Relaxed structures: Fe2Ni3

Films of Fe2Ni3 with (001) faces were cut to different thicknesses. Each has the bulk's composition, and bare surfaces. Indices refer to the conventional cell of the ordered crystal (Immm). On the cubic axes of the simpler crystal in which Fe and Ni aren't told apart, (001) is of the type {110}. The in-plane lattice was held at the bulk's, and all atoms relaxed.

The (001) surface of Fe2Ni3 (Immm), 12.6 Å film, spin-polarized, relaxed in PBE (VASP):
10
Lattice="3.5334 0 0 0 2.5119 0 0 0 24.3719" pbc="T T F"
Ni 0 0 6.575
Fe 1.767 1.256 7.719
Ni 0 0 9.021
Fe 1.767 1.256 10.326
Ni 0 0 11.542
Ni 1.767 1.256 12.83
Fe 0 0 14.046
Ni 1.767 1.256 15.351
Fe 0 0 16.653
Ni 1.767 1.256 17.797
